Relaxed structures: Pt3Te2

Films of Pt3Te2 were cut with (0001), (10-10) or (10-11) faces. Each has the bulk's composition, and bare surfaces. The in-plane lattice was held at the bulk's, and all atoms relaxed.

The (0001) surface of Pt3Te2 (R32), 10.6 Å film, relaxed in r2SCAN:
20
Lattice="6.7623 0 0 -3.3811 5.8563 0 0 0 21.958" pbc="T T F"
Te 0 0 6.409
Pt 2.508 0.617 7.087
Pt 4.974 1.864 7.087
Pt 2.661 3.376 7.087
Te 0 3.904 7.368
Te 3.381 1.952 9.202
Pt -0.794 2.491 9.664
Pt 1.621 3.923 9.664
Pt -0.827 5.299 9.664
Te 0 0 10.126
Te 0 3.904 11.832
Pt -0.794 1.414 12.294
Pt 2.554 4.462 12.294
Pt -1.76 5.837 12.294
Te 3.381 1.952 12.756
Te 0 0 14.59
Pt 2.661 0.529 14.871
Pt 4.974 2.04 14.871
Pt 2.508 3.287 14.871
Te 0 3.904 15.549

The (0001) surface of Pt3Te2 (R32), 10.6 Å film, relaxed in PBEsol:
20
Lattice="6.724 0 0 -3.362 5.8232 0 0 0 21.958" pbc="T T F"
Te 0 0 6.512
Pt 2.501 0.615 7.128
Pt 4.941 1.858 7.128
Pt 2.644 3.35 7.128
Te 0 3.882 7.389
Te 3.362 1.941 9.263
Pt -0.787 2.48 9.677
Pt 1.608 3.901 9.677
Pt -0.821 5.265 9.677
Te 0 0 10.093
Te 0 3.882 11.865
Pt -0.787 1.402 12.281
Pt 2.541 4.44 12.281
Pt -1.754 5.804 12.281
Te 3.362 1.941 12.695
Te 0 0 14.569
Pt 2.644 0.532 14.83
Pt 4.941 2.024 14.83
Pt 2.501 3.267 14.83
Te 0 3.882 15.447

The (10-10) surface of Pt3Te2 (R32), 7.8 Å film, relaxed in r2SCAN:
20
Lattice="6.7623 0 0 0 8.0539 0 0 0 19.8674" pbc="T T F"
Te 3.62 0.919 6.364
Te 3.153 4.725 6.872
Pt 1.691 2.515 7.231
Pt 1.626 7.833 7.494
Pt 0.927 5.176 7.984
Pt 4.126 2.534 8.421
Pt 4.914 5.202 8.77
Pt 4.002 7.881 8.847
Te 6.589 3.012 8.935
Te 6.545 7.305 9.157
Te 3.164 6.119 10.711
Te 3.207 2.357 10.932
Pt 0.621 5.542 11.021
Pt 1.532 0.167 11.097
Pt 0.745 2.835 11.447
Pt 4.308 0.194 11.883
Pt 5.007 5.59 12.373
Pt 5.073 2.855 12.636
Te 6.534 0.644 12.995
Te 0.239 4.45 13.503

The (10-10) surface of Pt3Te2 (R32), 7.8 Å film, relaxed in PBEsol:
20
Lattice="6.724 0 0 0 7.9642 0 0 0 19.8674" pbc="T T F"
Te 3.614 0.921 6.4
Te 3.14 4.734 6.893
Pt 1.689 2.509 7.239
Pt 1.624 7.742 7.51
Pt 0.925 5.134 8.032
Pt 4.108 2.552 8.423
Pt 4.892 5.178 8.8
Pt 3.937 7.842 8.92
Te 6.568 2.969 8.962
Te 6.485 7.283 9.167
Te 3.123 5.991 10.7
Te 3.206 2.34 10.905
Pt 0.575 5.432 10.947
Pt 1.53 0.131 11.067
Pt 0.746 2.757 11.444
Pt 4.287 0.176 11.836
Pt 4.986 5.531 12.358
Pt 5.051 2.8 12.628
Te 6.502 0.575 12.975
Te 0.252 4.388 13.467

The (10-11) surface of Pt3Te2 (R32), 14.1 Å film, relaxed in r2SCAN:
15
Lattice="4.7381 0.0059 0 -0.0933 4.7372 0 0 0 24.9598" pbc="T T F"
Te 1.283 1.196 6.393
Pt 0.134 3.52 6.785
Pt 3.617 1.218 7.739
Pt 1.265 0.2 8.954
Te 3.469 3.59 9.014
Te 1.375 1.501 11.223
Pt 0.049 3.808 11.312
Pt 3.71 1.41 12.48
Pt 1.329 0.283 13.648
Te 3.57 3.742 13.737
Te 1.525 1.606 15.945
Pt 0.131 3.874 16.006
Pt 3.9 1.507 17.221
Pt 1.619 0.203 18.175
Te 3.873 3.841 18.567

The (10-11) surface of Pt3Te2 (R32), 14.1 Å film, relaxed in PBEsol:
15
Lattice="4.703 -0.0027 0 -0.1011 4.7019 0 0 0 24.9598" pbc="T T F"
Te 1.267 1.175 6.426
Pt 0.112 3.48 6.824
Pt 3.576 1.182 7.769
Pt 1.238 0.182 8.974
Te 3.407 3.525 9.056
Te 1.373 1.504 11.214
Pt 0.035 3.781 11.324
Pt 3.682 1.391 12.48
Pt 1.317 0.285 13.636
Te 3.521 3.696 13.745
Te 1.542 1.621 15.904
Pt 0.136 3.862 15.986
Pt 3.889 1.501 17.191
Pt 1.62 0.214 18.136
Te 3.848 3.81 18.534
